Relaxed structures: In4GaP4As

Biaxial strain was applied to In4GaP4As in the (001) plane. Positive strain is tensile. Indices refer to the conventional cell of the ordered crystal (Cm). The atoms and the rest of the lattice relaxed, so that the only stress is the imposed one.

In4GaP4As (Cm), -2% biaxial strain in the (001) plane, relaxed in PBEsol (VASP):
{"group": "Cm", "cell": {"a": 21.018, "b": 4.036, "c": 5.937, "beta": 105.61}, "sites": [["As", "2a", 0.2003, 0.5, 0.4594], ["Ga", "2a", 0.4999, 0.5, 0.9998], ["In", "2a", 0.0926, 0.5, 0.5937], ["In", "2a", 0.1967, 0, 0.185], ["In", "2a", 0.3057, 0.5, 0.8104], ["In", "2a", 0.4033, 0, 0.4056], ["P", "2a", 0.0924, 0, 0.8503], ["P", "2a", 0.302, 0, 0.06], ["P", "2a", 0.4082, 0.5, 0.6669], ["P", "2a", 0.4989, 0, 0.2189]]}

In4GaP4As (Cm), -1% biaxial strain in the (001) plane, relaxed in PBEsol (VASP):
{"group": "Cm", "cell": {"a": 21.232, "b": 4.077, "c": 5.881, "beta": 105.67}, "sites": [["As", "2a", 0.3, 0, 0.5405], ["Ga", "2a", 0, 0, 0.0005], ["In", "2a", 0.0965, 0.5, 0.5945], ["In", "2a", 0.1941, 0, 0.1893], ["In", "2a", 0.3031, 0.5, 0.8145], ["In", "2a", 0.4072, 0, 0.4058], ["P", "2a", 0.0013, 0.5, 0.7814], ["P", "2a", 0.092, 0, 0.3335], ["P", "2a", 0.1982, 0.5, 0.9403], ["P", "2a", 0.4076, 0.5, 0.1496]]}

In4GaP4As (Cm), +1% biaxial strain in the (001) plane, relaxed in PBEsol (VASP):
{"group": "Cm", "cell": {"a": 21.604, "b": 4.16, "c": 5.766, "beta": 105.19}, "sites": [["As", "2a", 0.3003, 0, 0.0603], ["Ga", "2a", 0.4999, 0.5, 0.9986], ["In", "2a", 0.0962, 0.5, 0.5977], ["In", "2a", 0.1939, 0, 0.1989], ["In", "2a", 0.3027, 0.5, 0.7916], ["In", "2a", 0.4069, 0, 0.4089], ["P", "2a", 0.0015, 0.5, 0.2209], ["P", "2a", 0.0925, 0, 0.8507], ["P", "2a", 0.1985, 0.5, 0.4563], ["P", "2a", 0.4077, 0.5, 0.6661]]}

In4GaP4As (Cm), +2% biaxial strain in the (001) plane, relaxed in PBEsol (VASP):
{"group": "Cm", "cell": {"a": 21.758, "b": 4.201, "c": 5.707, "beta": 104.59}, "sites": [["As", "2a", 0.3005, 0, 0.0608], ["Ga", "2a", 0.4998, 0.5, 0.998], ["In", "2a", 0.0961, 0.5, 0.5973], ["In", "2a", 0.1938, 0, 0.199], ["In", "2a", 0.3025, 0.5, 0.7918], ["In", "2a", 0.4068, 0, 0.409], ["P", "2a", 0.0015, 0.5, 0.2207], ["P", "2a", 0.0927, 0, 0.8507], ["P", "2a", 0.1986, 0.5, 0.4563], ["P", "2a", 0.4078, 0.5, 0.6663]]}

In4GaP4As (Cm), +2% biaxial strain in the (001) plane, other dimensions held, relaxed in PBEsol (VASP):
{"group": "Cm", "cell": {"a": 21.768, "b": 4.201, "c": 5.833, "beta": 105.0}, "sites": [["As", "2a", 0.3004, 0, 0.0599], ["Ga", "2a", 0.4999, 0.5, 0.9976], ["In", "2a", 0.0961, 0.5, 0.5975], ["In", "2a", 0.194, 0, 0.1995], ["In", "2a", 0.3024, 0.5, 0.7922], ["In", "2a", 0.4067, 0, 0.4091], ["P", "2a", 0.0015, 0.5, 0.2214], ["P", "2a", 0.0928, 0, 0.8509], ["P", "2a", 0.1985, 0.5, 0.4559], ["P", "2a", 0.4077, 0.5, 0.666]]}
